MnV2Cr3C8 (Pmm2)

The starting structure is that of V3Cr3B8 (Pmm2), with the V on one of its sites replaced by Mn, and B replaced by C.

VASP relaxed the atoms and the lattice in PBE, with PBE PAW potentials (C, V_pv, Cr_pv, Mn_pv), a 520 eV cutoff, Gaussian smearing of 0.1 eV and 7×5×5 k-points along the computed cell's own vectors. The spins are collinear and spin–orbit coupling is left out, so no moment has an orbital part. An atom's moment is the part within a sphere round it, so the atoms' moments needn't add up to the cell's. In a test, such moments on V to Ni lay typically 0.2 to 0.4 μB from measured ordered moments. In a test, a search of spin orders like the one below ended with antiparallel spins for three in four known antiferromagnets, and with parallel ones for seven in eight ferromagnets.

Computing times, on virtual CPUs of a shared server
Method | k-points | Work | Runs | Total CPU time
PBE (VASP) | 7×5×5 | 1 cell of 28 atoms, relaxed | 10 | 29 h
A total includes any relaxation, mostly from another method's geometry, and further runs for band edges, spin states, other properties or references, whose cells and meshes can differ.

A machine-learned potential finds that the relaxed structure, once disturbed, distorts and gains about 175 meV per atom or more. The atoms moved far, or the cell changed much in shape, as it relaxed. So its bonds may not be those of the starting structure. The PBE formation energy is against the pure elements, each relaxed by the same method, and has no fitted corrections. In a test on known compounds, such values lay typically 0.05 eV per atom from measured enthalpies, and over 0.18 in one case of ten.

The crystal is orthorhombic (Pmm2). Its 28-atom cell in extended XYZ format, in Å:
28
Lattice="0 -3.8755 0 -5.0366 0 0 -2.5183 0 -13.5997" pbc="T T T"
C -6.296 0 -6.864
C -2.518 -1.938 -1.4
C -2.518 -1.938 -13.54
C -1.259 0 -5.398
C -2.518 0 -7.6
C -1.259 -1.938 -2.175
C -6.296 -1.938 -12.8
C -2.518 0 -4.629
C -3.777 0 -6.864
C -5.037 -1.938 -1.4
C -5.037 -1.938 -13.54
C -3.777 0 -5.398
C -5.037 0 -7.6
C -3.777 -1.938 -2.175
C -3.777 -1.938 -12.8
C -5.037 0 -4.629
V -2.518 0 -2.594
V -2.518 -1.938 -8.289
V -5.037 0 -2.594
V -5.037 -1.938 -8.289
Cr -2.518 0 -9.738
Cr -1.259 -1.938 -4.179
Cr -6.296 -1.938 -10.68
Cr -5.037 0 -9.738
Cr -3.777 -1.938 -4.179
Cr -3.777 -1.938 -10.68
Mn -6.296 0 -12.111
Mn -3.777 0 -12.111

Spin moments in μB, in the same order of atoms:
PBE: 0.00 0.00 0.00 −0.01 0.00 −0.02 −0.03 0.00 0.00 0.00 0.00 0.01 0.00 0.02 0.03 0.00 0.00 0.00 0.00 0.00 0.00 1.01 −0.67 0.00 −1.01 0.67 2.52 −2.52

Property | Method and value
Net spin moment of the 28-atom cell | PBE gives 0.00 μB
Formation energy | PBE gives 0.373 eV/atom
Volume | PBE gives 9.48 Å³ per atom

In PBE the state given has antiparallel spins that cancel, and no gap or one of under 0.1 eV. Its spins started with sizes of 3 μB on some of the Cr and 4 μB on Mn. The cell was doubled to hold this order. The crystal was first relaxed from a start with parallel spins, and two other patterns of signs were then tried at that geometry. The lower lay 14 meV per atom of Cr or Mn below the first state, so it was relaxed in its turn and is the one given. The first had antiparallel spins that don't cancel, with a net moment of 1.23 μB for this cell. An order that wasn't tried may lie lower. The relaxation kept the symmetry of the atoms and their starting spins. Any distortions of under 0.02 Å were then averaged out.

As the formation energy is positive, the crystal is unstable against its elements in this method.